Relaxed structures: CrTiCN

In CrTiCN, every N atom was replaced by O, P or As. Each began in the structure of CrTiCN, and the atoms and the lattice relaxed within its symmetry.

CrTiCN (Cm), spin-polarized, relaxed in PW91 (SIESTA):
{"group": "Cm", "cell": {"a": 5.15, "b": 3.028, "c": 5.122, "beta": 109.97}, "sites": [["C", "2a", 0.0042, 0, 0.0089], ["Cr", "2a", 0.2463, 0.5, 0.2404], ["N", "2a", 0.4995, 0, 0.4982], ["Ti", "2a", 0.2501, 0, 0.7525]]}

CrTiCO (Cm), relaxed in PW91 (SIESTA):
{"group": "Cm", "cell": {"a": 5.221, "b": 2.902, "c": 5.642, "beta": 114.89}, "sites": [["C", "2a", 0.0218, 0, 0.0118], ["Cr", "2a", 0.2775, 0.5, 0.1961], ["O", "2a", 0.4587, 0, 0.5264], ["Ti", "2a", 0.242, 0, 0.7657]]}

CrTiCP (Pm), relaxed in PW91 (SIESTA):
{"group": "Pm", "cell": {"a": 5.301, "b": 3.054, "c": 6.065, "beta": 107.11}, "sites": [["C", "1a", 0.9862, 0, 0.9788], ["C", "1b", 0.5016, 0.5, 0.9896], ["Cr", "1a", 0.275, 0, 0.8187], ["Cr", "1b", 0.7638, 0.5, 0.8093], ["P", "1a", 0.4797, 0, 0.5191], ["P", "1b", 0.0392, 0.5, 0.5174], ["Ti", "1a", 0.7302, 0, 0.1914], ["Ti", "1b", 0.2243, 0.5, 0.1756]]}

CrTiCAs (R3m), relaxed in PW91 (SIESTA):
{"group": "R3m", "cell": {"a": 3.103, "c": 18.181}, "sites": [["As", "3a", 0, 0, 0.506], ["C", "3a", 0, 0, 0.9943], ["Cr", "3a", 0, 0, 0.2769], ["Ti", "3a", 0, 0, 0.7228]]}

CrTiCO (Cm), held on the lattice of CrTiCN, spin-polarized, relaxed in PBEsol (VASP):
{"group": "Cm", "cell": {"a": 5.063, "b": 2.991, "c": 5.044, "beta": 109.97}, "sites": [["C", "2a", 0.494, 0.5, 0.9849], ["Cr", "2a", 0.2654, 0, 0.7914], ["O", "2a", 0.4973, 0, 0.4917], ["Ti", "2a", 0.2432, 0.5, 0.2319]]}

CrTiCO (Cm), held on the lattice of CrTiCN, spin-polarized, relaxed in PW91 (SIESTA):
{"group": "Cm", "cell": {"a": 5.15, "b": 3.028, "c": 5.122, "beta": 109.97}, "sites": [["C", "2a", 0.0059, 0, 0.0133], ["Cr", "2a", 0.2353, 0.5, 0.2084], ["O", "2a", 0.0018, 0.5, 0.5101], ["Ti", "2a", 0.257, 0, 0.7682]]}
